Relaxed structures: Pt3SSe5

In Pt3SSe5, every Pt atom was replaced by Ge or Hf. Each began in the structure of Pt3SSe5, and the atoms and the lattice relaxed within its symmetry.

Pt3SSe5 (P31m), relaxed in rev-vdW-DF2 (VASP):
{"group": "P31m", "cell": {"a": 6.495, "c": 4.982}, "sites": [["Pt", "3c", 0, 0.3287, 0.997], ["S", "1a", 0, 0, 0.7636], ["Se", "2b", "1/3", "2/3", 0.7344], ["Se", "3c", 0, 0.6623, 0.2589]]}

Pt3SSe5 (P31m), relaxed in vdW-DF2 (VASP):
{"group": "P31m", "cell": {"a": 6.65, "c": 5.675}, "sites": [["Pt", "3c", 0, 0.3293, 0.9975], ["S", "1a", 0, 0, 0.7808], ["Se", "2b", "1/3", "2/3", 0.7541], ["Se", "3c", 0, 0.663, 0.2395]]}

Ge3SSe5 (P31m), relaxed in rev-vdW-DF2 (VASP):
{"group": "P31m", "cell": {"a": 6.226, "c": 6.023}, "sites": [["Ge", "3c", 0, 0.3269, 0.9971], ["S", "1a", 0, 0, 0.7683], ["Se", "2b", "1/3", "2/3", 0.7439], ["Se", "3c", 0, 0.6666, 0.2508]]}

Ge3SSe5 (P31m), relaxed in LDA (GPAW):
{"group": "P31m", "cell": {"a": 6.122, "c": 5.781}, "sites": [["Ge", "3c", 0, 0.3273, 0.9971], ["S", "1a", 0, 0, 0.7618], ["Se", "2b", "1/3", "2/3", 0.7372], ["Se", "3c", 0, 0.6663, 0.2575]]}

Ge3SSe5 (P31m), relaxed in vdW-DF2 (VASP):
{"group": "P31m", "cell": {"a": 6.537, "c": 6.237}, "sites": [["Ge", "3c", 0, 0.325, 0.9971], ["S", "1a", 0, 0, 0.7711], ["Se", "2b", "1/3", "2/3", 0.745], ["Se", "3c", 0, 0.6676, 0.2492]]}

Hf3SSe5 (P31m), relaxed in r2SCAN+D3(BJ) (VASP):
{"group": "P31m", "cell": {"a": 6.448, "c": 6.17}, "sites": [["Hf", "3c", 0, 0.3298, 0.996], ["S", "1a", 0, 0, 0.7725], ["Se", "2b", "1/3", "2/3", 0.744], ["Se", "3c", 0, 0.6647, 0.2506]]}

Hf3SSe5 (P31m), relaxed in rev-vdW-DF2 (VASP):
{"group": "P31m", "cell": {"a": 6.432, "c": 6.137}, "sites": [["Hf", "3c", 0, 0.3298, 0.9957], ["S", "1a", 0, 0, 0.7675], ["Se", "2b", "1/3", "2/3", 0.7381], ["Se", "3c", 0, 0.6648, 0.2564]]}

Hf3SSe5 (P31m), relaxed in LDA (GPAW):
{"group": "P31m", "cell": {"a": 6.314, "c": 5.953}, "sites": [["Hf", "3c", 0, 0.3299, 0.9958], ["S", "1a", 0, 0, 0.7609], ["Se", "2b", "1/3", "2/3", 0.732], ["Se", "3c", 0, 0.6646, 0.2626]]}

Hf3SSe5 (P31m), relaxed in vdW-DF2 (VASP):
{"group": "P31m", "cell": {"a": 6.683, "c": 6.414}, "sites": [["Hf", "3c", 0, 0.3292, 0.9955], ["S", "1a", 0, 0, 0.7805], ["Se", "2b", "1/3", "2/3", 0.7492], ["Se", "3c", 0, 0.6643, 0.2449]]}

Ge3SSe5 (P31m), held on the lattice of Pt3SSe5, relaxed in r2SCAN+D3(BJ) (VASP):
{"group": "P31m", "cell": {"a": 6.405, "c": 5.229}, "sites": [["Ge", "3c", 0, 0.3255, 0.9972], ["S", "1a", 0, 0, 0.7487], ["Se", "2b", "1/3", "2/3", 0.7232], ["Se", "3c", 0, 0.6678, 0.2711]]}

Ge3SSe5 (P31m), held on the lattice of Pt3SSe5, relaxed in rev-vdW-DF2 (VASP):
{"group": "P31m", "cell": {"a": 6.494, "c": 4.993}, "sites": [["Ge", "3c", 0, 0.3236, 0.9968], ["S", "1a", 0, 0, 0.7287], ["Se", "2b", "1/3", "2/3", 0.6979], ["Se", "3c", 0, 0.6668, 0.295]]}

Ge3SSe5 (P31m), held on the lattice of Pt3SSe5, relaxed in LDA (GPAW) (doubtful: it relaxed to a cell whose proportions differ from the given one's by over 8%):
{"group": "P31m", "cell": {"a": 6.423, "c": 4.737}, "sites": [["Ge", "3c", 0, 0.3244, 0.9967], ["S", "1a", 0, 0, 0.7189], ["Se", "2b", "1/3", "2/3", 0.6932], ["Se", "3c", 0, 0.6664, 0.3015]]}

Ge3SSe5 (P31m), held on the lattice of Pt3SSe5, relaxed in vdW-DF2 (VASP):
{"group": "P31m", "cell": {"a": 6.65, "c": 5.673}, "sites": [["Ge", "3c", 0, 0.3233, 0.9972], ["S", "1a", 0, 0, 0.752], ["Se", "2b", "1/3", "2/3", 0.7234], ["Se", "3c", 0, 0.6677, 0.2698]]}
